Crystal record: CrAsTe (Pca21)

The starting structure is a calculated one from the Alexandria database (agm002334333).

How was it computed?
Our DFT code relaxed the cell in HSE06, with our DFT code's soft PAW datasets, plane waves to 420 eV, Gaussian smearing of 0.02 eV. A copy was also relaxed with r2SCAN (our DFT code) and the machine-learned potential PET-OMat-S.

Computing times, on virtual CPUs of a shared AMD EPYC server
Method | k-points | One run
HSE06 (our DFT code) | 5×5×5 | 2.1 min on 12 CPUs
r2SCAN (our DFT code) | 5×5×5 | 3.1 min on 2 CPUs
TPSS (VASP) | 5×5×5 | not given
SCAN+rVV10 (VASP) | 5×5×5 | not given
HSE12 (our DFT code) | 3×3×3 | 1.8 min on 4 CPUs
PET-OMat-S | n/a | under 1 s on 1 CPU
PBEsol+DMFT (w2dynamics) | 6×6×6 | not given
One run is the wall time to compute the 12-atom cell from scratch, at fixed geometry with those k-points, plus any analysis of its bands, orbitals and charges, which differs between methods. DMFT's k-points and times are for primitive cells, which can have fewer atoms, and one run covers its bands and all the iterations of its loop.

Spin-orbit coupling is left out of the properties listed below, though the crystal holds Te. Bulk CrAsTe was computed with parallel spins. At its relaxed geometry under PBEsol, the lower of two antiparallel starts ends about 35 meV per magnetic atom higher, and no other order was tried.

Where are the atoms?
{"space_group": "Pca21 (No. 29)", "abc_angstrom": [6.38, 6.39, 6.383], "angles": [90, 90, 90], "sites": [["Cr", "4a", 0.4874, 0.231, 0.4998], ["As", "4a", 0.1221, 0.1237, 0.3724], ["Te", "4a", 0.1128, 0.6409, 0.1079]]}

What is known of its stability?
At 0 K, PBEsol in our DFT code finds no imaginary vibration at the zone centre.

What does the calculation predict?
Property | Method and value
Band gap (eV) | HSE06 gives 1.07, r2SCAN gives 0.75
Formation energy (eV/atom) | HSE06 gives −0.394, r2SCAN gives −0.345, PET-OMat-S gives −0.136
Spin moment per atom (μB) | HSE06 gives 1.00, r2SCAN gives 1.00
Volume per atom (Å³) | HSE06 gives 21.68, r2SCAN gives 21.83, PET-OMat-S gives 21.92
Bulk modulus (GPa) | PET-OMat-S gives 71

Dynamical mean-field theory (PBEsol+DMFT in w2dynamics; U = 4.5 eV and J = 0.7 eV on Cr d; a static U of 2 eV on As p and 2 eV on Te p) describes the paramagnet at 600 K. Such results depend on U and J, and a gap is typically 0.6 eV off. The paramagnet is an insulator, whose states are 30% Cr d just below the gap and 61% just above. It has a gap of about 0.7 eV and unscreened d moments of up to 3.4 μB.